Orthorhombic Te2Ta2S9 from first principles

Te2Ta2S9 was modelled from Te2V2O9 (Fdd2) by replacing V by Ta, then replacing O by S.

How was it computed?
Structure relaxed by PBEsol in the program VASP. Also run on that structure: r2SCAN (VASP). Relaxed separately: the machine-learned potential MACE-MPA-0+D3(BJ).

Computing times, on virtual CPUs of a shared server
Method | k-points | One run
PBEsol (VASP) | 3×3×3 | 4 min on 4 CPUs
r2SCAN (VASP) | 3×3×3 | 6.5 min on 8 CPUs
MACE-MPA-0+D3(BJ) | n/a | under 1 s on 1 CPU
One run is the wall time to compute the 26-atom cell from scratch, at fixed geometry with those k-points, plus any analysis of its bands, orbitals and charges, which differs between methods.

An atom moved by 1.7 Å as the cell relaxed, so its bonds may not be those that it was built with. Spin-orbit coupling is left out of the properties listed below, though the crystal holds Te. The formation energy's elemental references include the S8 molecule.

Where are the atoms?
data_Te2Ta2S9
_symmetry_space_group_name_H-M 'Fdd2'
_symmetry_Int_Tables_number 43
_cell_length_a 8.801
_cell_length_b 33.111
_cell_length_c 8.42
_cell_angle_alpha 90
_cell_angle_beta 90
_cell_angle_gamma 90
loop_
_atom_site_label
_atom_site_fract_x
_atom_site_fract_y
_atom_site_fract_z
S1 0.0993 0.1941 0.4559
S2 0 0 0.7134
S3 0.0394 0.0981 0.4502
S4 0.2067 0.0473 0.1126
S5 0.2434 0.1531 0.1029
Ta1 0.0017 0.3456 0.1859
Te1 0.1644 0.033 0.5199

What does the calculation predict?
Property | Method and value
Band gap (eV) | PBEsol gives 0.87, r2SCAN gives 1.11
Formation energy (eV/atom) | PBEsol gives −0.368, MACE-MPA-0+D3(BJ) gives −0.465
Volume per atom (Å³) | PBEsol gives 23.59, MACE-MPA-0+D3(BJ) gives 23.12
Bulk modulus (GPa) | MACE-MPA-0+D3(BJ) gives 27

In PBEsol the gap is indirect; the valence edge is mainly S p; the conduction edge is mainly S p, Ta d and Te p.

What is known of its stability?
At 0 K, MACE-MPA-0+D3(BJ) finds no imaginary vibration at the zone centre.